Crystal record: BaNbNiAs2 (I-4m2)

The starting structure is a calculated one from the Alexandria database (agm005021516).

Method
Structure relaxed by r2SCAN in our DFT code. Relaxed separately: PBEsol (our DFT code).

Computing times, on virtual CPUs of a shared AMD EPYC server
Method | k-points | One run
r2SCAN (our DFT code) | 10×10×10 | 1.7 min on 1 CPU
PBEsol (our DFT code) | 10×10×10 | 56 s on 1 CPU
r2SCAN-L (VASP) | 10×10×10 | not given
rSCAN (VASP) | 10×10×10 | not given
HSE06 (our DFT code) | 8×8×8 | 93 s on 6 CPUs
PBEsol+DMFT (w2dynamics) | 10×10×10 | not given
One run is the wall time to compute the 5-atom cell from scratch, at fixed geometry with those k-points, plus any analysis of its bands, orbitals and charges, which differs between methods. DMFT's k-points and times are for primitive cells, which can have fewer atoms, and one run covers its bands and all the iterations of its loop.

The properties listed below are for a state with no moment on Ni. The plasma energy is the unscreened one, from the bands' slopes on the Fermi surface, which was sampled on a fine grid of its own, and not on the k-mesh. It is not the plasmon's energy, which is shifted by transitions between bands. Among metals that have been measured, Drude fits to optical data mostly come within 10% of such values for simple and noble metals. They are up to about 40% lower for transition metals and their compounds, and lower still for strongly correlated ones. The mean over directions is a root mean square. The resistivity is only the part that phonons cause in a perfect, ordered crystal, by the Boltzmann equation with harmonic phonons and no thermal expansion. In tests, half of 74 compounds measured 1.1 to 2 times r2SCAN's value, or 1.2 to 2.1 times PBEsol's, in part from their defects. A quarter measured more, carbides often several times as much, and a few about a third less than was computed. With a mean free path under about 3 nm a real metal's resistivity begins to saturate. That is left out, and may be why PBEsol puts titanium's and vanadium's about 25% high. Vanadium's is 60% high in r2SCAN, which makes its coupling too strong. The mean over directions is the inverse of the mean conductivity, and is near a polycrystal's value.

Properties
Property | Method and value
Formation energy (eV/atom) | r2SCAN gives −0.839, PBEsol gives −0.731
Volume per atom (Å³) | r2SCAN gives 22.24, PBEsol gives 21.37
Resistivity from phonons at 300 K (mean over directions), in μΩ cm | r2SCAN gives 127, PBEsol gives 107
Drude plasma energy (mean over directions), in eV | r2SCAN gives 2.45, PBEsol gives 2.45

It has no band gap in r2SCAN. It has none in HSE06 either. Dynamical mean-field theory (PBEsol+DMFT in w2dynamics; U = 3 eV and J = 0.48 eV on Nb d; U = 8.5 eV and J = 0.93 eV on Ni d; a static U of 2 eV on As p) describes the paramagnet at 600 K. Such results depend on U and J, and some true Mott insulators stay metals. The paramagnet is a Fermi liquid. It has a mass enhancement of 1.2 and no large unscreened d moment.

Stability
At 0 K, r2SCAN finds no imaginary vibration in a supercell of 320 atoms.

Structure
The crystal is tetragonal, I-4m2 (No. 119), with a = 4.029 Å, c = 13.705 Å. Its sites are Ni 2d (1/2, 0, 1/4); As 4e (0, 0, 0.3588); Nb 2c (0, 1/2, 1/4); Ba 2a (0, 0, 0).